Relaxed structures: Ba2SnPbO6

Biaxial strain was applied to Ba2SnPbO6 in the (110) plane. Positive strain is tensile. The atoms and the rest of the lattice relaxed, so that the only stress is the imposed one.

Ba2SnPbO6 (Fm-3m), -1.6% biaxial strain in the (110) plane, relaxed in PBEsol (GPAW):
{"group": "Immm", "cell": {"a": 5.845, "b": 6.006, "c": 8.266}, "sites": [["Ba", "4j", 0, 0.5, 0.2495], ["O", "4i", 0, 0, 0.2551], ["O", "8n", 0.2452, 0.2436, 0.5], ["Pb", "2a", 0, 0, 0], ["Sn", "2c", 0, 0, 0.5]]}

Ba2SnPbO6 (Fm-3m), -0.8% biaxial strain in the (110) plane, relaxed in PBEsol (GPAW):
{"group": "Immm", "cell": {"a": 5.892, "b": 5.972, "c": 8.333}, "sites": [["Ba", "4j", 0, 0.5, 0.2497], ["O", "4i", 0, 0, 0.2553], ["O", "8n", 0.2449, 0.244, 0.5], ["Pb", "2a", 0, 0, 0], ["Sn", "2c", 0, 0, 0.5]]}

Ba2SnPbO6 (Fm-3m), +0.8% biaxial strain in the (110) plane, relaxed in PBEsol (GPAW):
{"group": "Immm", "cell": {"a": 5.908, "b": 5.987, "c": 8.468}, "sites": [["Ba", "4j", 0, 0.5, 0.2496], ["O", "4i", 0, 0, 0.2558], ["O", "8n", 0.2449, 0.2441, 0.5], ["Pb", "2a", 0, 0, 0], ["Sn", "2c", 0, 0, 0.5]]}

Ba2SnPbO6 (Fm-3m), +1.6% biaxial strain in the (110) plane, relaxed in PBEsol (GPAW):
{"group": "Immm", "cell": {"a": 5.878, "b": 6.035, "c": 8.535}, "sites": [["Ba", "4j", 0, 0.5, 0.2492], ["O", "4i", 0, 0, 0.256], ["O", "8n", 0.2454, 0.2436, 0.5], ["Pb", "2a", 0, 0, 0], ["Sn", "2c", 0, 0, 0.5]]}

Ba2SnPbO6 (Fm-3m), +1.6% biaxial strain in the (110) plane, other dimensions held, relaxed in PBEsol (GPAW):
{"group": "Immm", "cell": {"a": 5.94, "b": 6.035, "c": 8.535}, "sites": [["Ba", "4j", 0, 0.5, 0.2495], ["O", "4i", 0, 0, 0.256], ["O", "8n", 0.2449, 0.2438, 0.5], ["Pb", "2a", 0, 0, 0], ["Sn", "2c", 0, 0, 0.5]]}
